Relaxed structures: GaBP2

In GaBP2, every P atom was replaced by As or Sb. Each began in the structure of GaBP2, and the atoms and the lattice relaxed within its symmetry.

GaBAs2 (R3m), held on the lattice of GaBP2, relaxed in PBEsol:
{"group": "R3m", "cell": {"a": 3.509, "c": 17.588}, "sites": [["As", "3a", 0, 0, 0.113], ["As", "3a", 0, 0, 0.6341], ["B", "3a", 0, 0, 0], ["Ga", "3a", 0, 0, 0.5029]]}
